Relaxed structures: Sr2Pd6Ge3

In Sr2Pd6Ge3, one Sr atom in 6 was replaced by K or Zr. All runs used one cell of 33 atoms, in which the atoms and the lattice relaxed.

Sr2Pd6Ge3 (P31m), relaxed in r2SCAN (VASP):
{"group": "P31m", "cell": {"a": 7.559, "c": 4.327}, "sites": [["Ge", "3c", 0, 0.634, 0.4997], ["Pd", "3c", 0, 0.2983, 0.5005], ["Pd", "3c", 0, 0.7932, 0.9998], ["Sr", "2b", "1/3", "2/3", 0.9999]]}

Sr2Pd6Ge3 (P31m), relaxed in PBEsol (VASP):
{"group": "P31m", "cell": {"a": 7.48, "c": 4.287}, "sites": [["Ge", "3c", 0, 0.3709, 0.5002], ["Pd", "3c", 0, 0.2069, 0.0001], ["Pd", "3c", 0, 0.7078, 0.4997], ["Sr", "2b", "1/3", "2/3", 0]]}

K substituting for Sr in Sr2Pd6Ge3 (P31m), 1 in 6, relaxed in r2SCAN (VASP):
{"group": "R3", "cell": {"a": 13.099, "c": 12.962}, "sites": [["Ge", "9b", 0.089, 0.8772, 0.1663], ["Ge", "9b", 0.089, 0.878, 0.8337], ["Ge", "9b", 0.0891, 0.8777, 0.4997], ["K", "3a", 0, 0, 0.0003], ["Pd", "9b", 0.068, 0.2634, 0.6668], ["Pd", "9b", 0.068, 0.2634, 0.3327], ["Pd", "9b", 0.0681, 0.264, 0.0003], ["Pd", "9b", 0.1977, 0.4313, 0.4993], ["Pd", "9b", 0.1978, 0.4312, 0.8347], ["Pd", "9b", 0.1992, 0.4328, 0.1666], ["Sr", "3a", 0, 0, 0.333], ["Sr", "3a", 0, 0, 0.6667], ["Sr", "9b", 0.0008, 0.6671, 0.6666]]}

K substituting for Sr in Sr2Pd6Ge3 (P31m), 1 in 6, relaxed in PBEsol (VASP):
{"group": "R3", "cell": {"a": 12.962, "c": 12.837}, "sites": [["Ge", "9b", 0.0854, 0.8767, 0.1673], ["Ge", "9b", 0.0854, 0.8759, 0.4994], ["Ge", "9b", 0.0858, 0.8763, 0.833], ["K", "3a", 0, 0, 0.3336], ["Pd", "9b", 0.0683, 0.2635, 0.0002], ["Pd", "9b", 0.0684, 0.2643, 0.3337], ["Pd", "9b", 0.0685, 0.2636, 0.6659], ["Pd", "9b", 0.1931, 0.4289, 0.168], ["Pd", "9b", 0.1932, 0.4291, 0.8326], ["Pd", "9b", 0.1948, 0.4305, 0.5], ["Sr", "3a", 0, 0, 0.6664], ["Sr", "3a", 0, 0, 0.9999], ["Sr", "9b", 0.0007, 0.6671, 0]]}

Zr substituting for Sr in Sr2Pd6Ge3 (P31m), 1 in 6, relaxed in r2SCAN (VASP):
{"group": "R3", "cell": {"a": 12.924, "c": 13.035}, "sites": [["Ge", "9b", 0.0845, 0.8795, 0.836], ["Ge", "9b", 0.0855, 0.8822, 0.1643], ["Ge", "9b", 0.0902, 0.878, 0.4995], ["Pd", "9b", 0.0642, 0.2539, 0.9997], ["Pd", "9b", 0.0656, 0.263, 0.3322], ["Pd", "9b", 0.0691, 0.2625, 0.6683], ["Pd", "9b", 0.1961, 0.4293, 0.1675], ["Pd", "9b", 0.1985, 0.431, 0.8286], ["Pd", "9b", 0.1987, 0.4335, 0.504], ["Sr", "3a", 0, 0, 0.3354], ["Sr", "3a", 0, 0, 0.6649], ["Sr", "9b", 0.0007, 0.6688, 0.3333], ["Zr", "3a", 0, 0, 0.9996]]}

Zr substituting for Sr in Sr2Pd6Ge3 (P31m), 1 in 6, relaxed in PBEsol (VASP):
{"group": "R3", "cell": {"a": 12.772, "c": 12.943}, "sites": [["Ge", "9b", 0.0807, 0.8783, 0.8359], ["Ge", "9b", 0.0819, 0.8808, 0.1644], ["Ge", "9b", 0.0857, 0.8762, 0.4996], ["Pd", "9b", 0.0647, 0.2544, 0.9996], ["Pd", "9b", 0.0659, 0.2629, 0.3325], ["Pd", "9b", 0.0693, 0.2624, 0.6681], ["Pd", "9b", 0.1907, 0.4264, 0.1674], ["Pd", "9b", 0.193, 0.4275, 0.8302], ["Pd", "9b", 0.1931, 0.4299, 0.5024], ["Sr", "3a", 0, 0, 0.3352], ["Sr", "3a", 0, 0, 0.665], ["Sr", "9b", 0.0004, 0.6683, 0.3333], ["Zr", "3a", 0, 0, 0.9999]]}
